Relaxed structures: Sr2MgH6

A uniaxial stress strained Sr2MgH6 along [11-20]. Positive strain is tensile. The atoms and the rest of the lattice relaxed, so that the only stress is the imposed one.

Sr2MgH6 (P-3m1), relaxed in mBEEF (VASP):
{"group": "P-3m1", "cell": {"a": 5.547, "c": 4.262}, "sites": [["H", "6i", 0.175, 0.3499, 0.232], ["Mg", "1a", 0, 0, 0], ["Sr", "2d", "1/3", "2/3", 0.7398]]}

Sr2MgH6 (P-3m1), -1% uniaxial strain along [11-20], relaxed in HSE06 (VASP):
{"group": "C2/m", "cell": {"a": 9.479, "b": 5.412, "c": 4.199, "beta": 90.13}, "sites": [["H", "4i", 0.1769, 0, 0.7648], ["H", "8j", 0.0885, 0.2659, 0.2357], ["Mg", "2a", 0, 0, 0], ["Sr", "4i", 0.1666, 0.5, 0.7372]]}

Sr2MgH6 (P-3m1), -1% uniaxial strain along [11-20], relaxed in PBEsol (VASP):
{"group": "C2/m", "cell": {"a": 9.384, "b": 5.358, "c": 4.158, "beta": 90.12}, "sites": [["H", "4i", 0.1787, 0, 0.7628], ["H", "8j", 0.0894, 0.2687, 0.2376], ["Mg", "2a", 0, 0, 0], ["Sr", "4i", 0.1667, 0.5, 0.737]]}

Sr2MgH6 (P-3m1), -1% uniaxial strain along [11-20], relaxed in r2SCAN (VASP):
{"group": "C2/m", "cell": {"a": 9.483, "b": 5.414, "c": 4.2, "beta": 90.13}, "sites": [["H", "4i", 0.1764, 0, 0.7656], ["H", "8j", 0.0882, 0.2652, 0.235], ["Mg", "2a", 0, 0, 0], ["Sr", "4i", 0.1666, 0.5, 0.7361]]}

Sr2MgH6 (P-3m1), -1% uniaxial strain along [11-20], relaxed in mBEEF (VASP):
{"group": "C2/m", "cell": {"a": 9.621, "b": 5.492, "c": 4.271, "beta": 90.16}, "sites": [["H", "4i", 0.1749, 0, 0.7685], ["H", "8j", 0.0874, 0.2629, 0.2324], ["Mg", "2a", 0, 0, 0], ["Sr", "4i", 0.1664, 0.5, 0.7392]]}

Sr2MgH6 (P-3m1), +1% uniaxial strain along [11-20], relaxed in HSE06 (VASP):
{"group": "C2/m", "cell": {"a": 9.458, "b": 5.521, "c": 4.179, "beta": 90.12}, "sites": [["H", "4i", 0.177, 0, 0.2358], ["H", "8j", 0.0885, 0.265, 0.7647], ["Mg", "2a", 0, 0, 0], ["Sr", "4i", 0.1668, 0.5, 0.2621]]}

Sr2MgH6 (P-3m1), +1% uniaxial strain along [11-20], relaxed in PBEsol (VASP):
{"group": "C2/m", "cell": {"a": 9.364, "b": 5.466, "c": 4.139, "beta": 90.11}, "sites": [["H", "4i", 0.1788, 0, 0.2377], ["H", "8j", 0.0894, 0.2677, 0.7627], ["Mg", "2a", 0, 0, 0], ["Sr", "4i", 0.1667, 0.5, 0.2623]]}

Sr2MgH6 (P-3m1), +1% uniaxial strain along [11-20], relaxed in r2SCAN (VASP):
{"group": "C2/m", "cell": {"a": 9.464, "b": 5.524, "c": 4.181, "beta": 90.11}, "sites": [["H", "4i", 0.1765, 0, 0.2351], ["H", "8j", 0.0883, 0.2643, 0.7654], ["Mg", "2a", 0, 0, 0], ["Sr", "4i", 0.1668, 0.5, 0.2627]]}

Sr2MgH6 (P-3m1), +1% uniaxial strain along [11-20], relaxed in mBEEF (VASP):
{"group": "C2/m", "cell": {"a": 9.597, "b": 5.603, "c": 4.251, "beta": 90.13}, "sites": [["H", "4i", 0.175, 0, 0.2323], ["H", "8j", 0.0876, 0.2621, 0.7682], ["Mg", "2a", 0, 0, 0], ["Sr", "4i", 0.1669, 0.5, 0.2601]]}

Sr2MgH6 (P-3m1), +2% uniaxial strain along [11-20], relaxed in HSE06 (VASP):
{"group": "C2/m", "cell": {"a": 9.448, "b": 5.576, "c": 4.169, "beta": 90.24}, "sites": [["H", "4i", 0.177, 0, 0.236], ["H", "8j", 0.0886, 0.2646, 0.7649], ["Mg", "2a", 0, 0, 0], ["Sr", "4i", 0.1669, 0.5, 0.2619]]}

Sr2MgH6 (P-3m1), +2% uniaxial strain along [11-20], relaxed in PBEsol (VASP):
{"group": "C2/m", "cell": {"a": 9.354, "b": 5.52, "c": 4.129, "beta": 90.21}, "sites": [["H", "4i", 0.1788, 0, 0.2379], ["H", "8j", 0.0894, 0.2672, 0.7629], ["Mg", "2a", 0, 0, 0], ["Sr", "4i", 0.1667, 0.5, 0.262]]}

Sr2MgH6 (P-3m1), +2% uniaxial strain along [11-20], relaxed in r2SCAN (VASP):
{"group": "C2/m", "cell": {"a": 9.452, "b": 5.578, "c": 4.171, "beta": 90.23}, "sites": [["H", "4i", 0.1766, 0, 0.2353], ["H", "8j", 0.0884, 0.2638, 0.7657], ["Mg", "2a", 0, 0, 0], ["Sr", "4i", 0.1669, 0.5, 0.2629]]}

Sr2MgH6 (P-3m1), +2% uniaxial strain along [11-20], relaxed in mBEEF (VASP):
{"group": "C2/m", "cell": {"a": 9.586, "b": 5.658, "c": 4.242, "beta": 90.27}, "sites": [["H", "4i", 0.175, 0, 0.2327], ["H", "8j", 0.0878, 0.2616, 0.7686], ["Mg", "2a", 0, 0, 0], ["Sr", "4i", 0.1672, 0.5, 0.2595]]}

Sr2MgH6 (P-3m1), +2% uniaxial strain along [11-20], other dimensions held, relaxed in HSE06 (VASP):
{"group": "C2/m", "cell": {"a": 9.468, "b": 5.576, "c": 4.189, "beta": 90.0}, "sites": [["H", "4i", 0.1767, 0, 0.2352], ["H", "8j", 0.0888, 0.2646, 0.7651], ["Mg", "2a", 0, 0, 0], ["Sr", "4i", 0.1669, 0.5, 0.2616]]}

Sr2MgH6 (P-3m1), +2% uniaxial strain along [11-20], other dimensions held, relaxed in PBEsol (VASP):
{"group": "C2/m", "cell": {"a": 9.374, "b": 5.52, "c": 4.148, "beta": 90.0}, "sites": [["H", "4i", 0.1786, 0, 0.2373], ["H", "8j", 0.0896, 0.2673, 0.7632], ["Mg", "2a", 0, 0, 0], ["Sr", "4i", 0.1667, 0.5, 0.2619]]}

Sr2MgH6 (P-3m1), +2% uniaxial strain along [11-20], other dimensions held, relaxed in r2SCAN (VASP):
{"group": "C2/m", "cell": {"a": 9.473, "b": 5.578, "c": 4.19, "beta": 90.0}, "sites": [["H", "4i", 0.1763, 0, 0.2346], ["H", "8j", 0.0885, 0.2639, 0.7658], ["Mg", "2a", 0, 0, 0], ["Sr", "4i", 0.1669, 0.5, 0.2622]]}

Sr2MgH6 (P-3m1), +2% uniaxial strain along [11-20], other dimensions held, relaxed in mBEEF (VASP):
{"group": "C2/m", "cell": {"a": 9.608, "b": 5.658, "c": 4.262, "beta": 90.0}, "sites": [["H", "4i", 0.1747, 0, 0.2315], ["H", "8j", 0.0879, 0.2616, 0.7685], ["Mg", "2a", 0, 0, 0], ["Sr", "4i", 0.167, 0.5, 0.2594]]}
